Relaxed structures: Pd3Au3Sn2

Biaxial strain was applied to Pd3Au3Sn2 in the (001) plane. Positive strain is tensile. Indices refer to the conventional cell of the ordered crystal (Pmm2). The atoms and the rest of the lattice relaxed, so that the only stress is the imposed one.

Pd3Au3Sn2 (Pmm2), relaxed in r2SCAN (VASP):
{"group": "Pmm2", "cell": {"a": 4.695, "b": 5.958, "c": 4.98}, "sites": [["Au", "1c", 0.5, 0, 0.3292], ["Au", "2g", 0, 0.2565, 0.1628], ["Pd", "1b", 0, 0.5, 0.66], ["Pd", "2h", 0.5, 0.2486, 0.8276], ["Sn", "1a", 0, 0, 0.6878], ["Sn", "1d", 0.5, 0.5, 0.342]]}

Pd3Au3Sn2 (Pmm2), -0.8% biaxial strain in the (001) plane, relaxed in r2SCAN (VASP):
{"group": "Pmm2", "cell": {"a": 4.657, "b": 5.91, "c": 5.042}, "sites": [["Au", "1c", 0.5, 0, 0.3309], ["Au", "2g", 0, 0.2567, 0.1602], ["Pd", "1b", 0, 0.5, 0.6575], ["Pd", "2h", 0.5, 0.2482, 0.8286], ["Sn", "1a", 0, 0, 0.6878], ["Sn", "1d", 0.5, 0.5, 0.346]]}

Pd3Au3Sn2 (Pmm2), -0.8% biaxial strain in the (001) plane, relaxed in PBEsol (GPAW):
{"group": "Pmm2", "cell": {"a": 4.621, "b": 5.838, "c": 5.039}, "sites": [["Au", "1c", 0.5, 0, 0.3305], ["Au", "2g", 0, 0.2562, 0.159], ["Pd", "1b", 0, 0.5, 0.6589], ["Pd", "2h", 0.5, 0.2487, 0.829], ["Sn", "1a", 0, 0, 0.6851], ["Sn", "1d", 0.5, 0.5, 0.3493]]}

Pd3Au3Sn2 (Pmm2), -1.6% biaxial strain in the (001) plane, relaxed in r2SCAN (VASP):
{"group": "Pmm2", "cell": {"a": 4.62, "b": 5.862, "c": 5.121}, "sites": [["Au", "1c", 0.5, 0, 0.3327], ["Au", "2g", 0, 0.2569, 0.1571], ["Pd", "1b", 0, 0.5, 0.6546], ["Pd", "2h", 0.5, 0.2481, 0.8296], ["Sn", "1a", 0, 0, 0.6881], ["Sn", "1d", 0.5, 0.5, 0.3512]]}

Pd3Au3Sn2 (Pmm2), -1.6% biaxial strain in the (001) plane, relaxed in PBEsol (GPAW):
{"group": "Pmm2", "cell": {"a": 4.584, "b": 5.791, "c": 5.117}, "sites": [["Au", "1c", 0.5, 0, 0.3323], ["Au", "2g", 0, 0.2565, 0.1558], ["Pd", "1b", 0, 0.5, 0.6563], ["Pd", "2h", 0.5, 0.2487, 0.83], ["Sn", "1a", 0, 0, 0.685], ["Sn", "1d", 0.5, 0.5, 0.3548]]}

Pd3Au3Sn2 (Pmm2), -2.4% biaxial strain in the (001) plane, relaxed in r2SCAN (VASP):
{"group": "Pmm2", "cell": {"a": 4.582, "b": 5.815, "c": 5.206}, "sites": [["Au", "1c", 0.5, 0, 0.334], ["Au", "2g", 0, 0.2571, 0.1541], ["Pd", "1b", 0, 0.5, 0.6526], ["Pd", "2h", 0.5, 0.2482, 0.83], ["Sn", "1a", 0, 0, 0.6884], ["Sn", "1d", 0.5, 0.5, 0.3569]]}

Pd3Au3Sn2 (Pmm2), -2.4% biaxial strain in the (001) plane, relaxed in PBEsol (GPAW):
{"group": "Pmm2", "cell": {"a": 4.546, "b": 5.744, "c": 5.191}, "sites": [["Au", "1c", 0.5, 0, 0.3337], ["Au", "2g", 0, 0.2565, 0.1533], ["Pd", "1b", 0, 0.5, 0.6546], ["Pd", "2h", 0.5, 0.2486, 0.8305], ["Sn", "1a", 0, 0, 0.6849], ["Sn", "1d", 0.5, 0.5, 0.3592]]}

Pd3Au3Sn2 (Pmm2), -2.4% biaxial strain in the (001) plane, other dimensions held, relaxed in r2SCAN (VASP):
{"group": "Pmm2", "cell": {"a": 4.582, "b": 5.815, "c": 4.98}, "sites": [["Au", "1c", 0.5, 0, 0.3323], ["Au", "2g", 0, 0.2556, 0.1611], ["Pd", "1b", 0, 0.5, 0.6583], ["Pd", "2h", 0.5, 0.249, 0.8292], ["Sn", "1a", 0, 0, 0.6852], ["Sn", "1d", 0.5, 0.5, 0.3436]]}

Pd3Au3Sn2 (Pmm2), -2.4% biaxial strain in the (001) plane, other dimensions held, relaxed in PBEsol (GPAW):
{"group": "Pmm2", "cell": {"a": 4.546, "b": 5.744, "c": 4.971}, "sites": [["Au", "1c", 0.5, 0, 0.3325], ["Au", "2g", 0, 0.2554, 0.1597], ["Pd", "1b", 0, 0.5, 0.6591], ["Pd", "2h", 0.5, 0.2495, 0.8296], ["Sn", "1a", 0, 0, 0.6832], ["Sn", "1d", 0.5, 0.5, 0.3465]]}
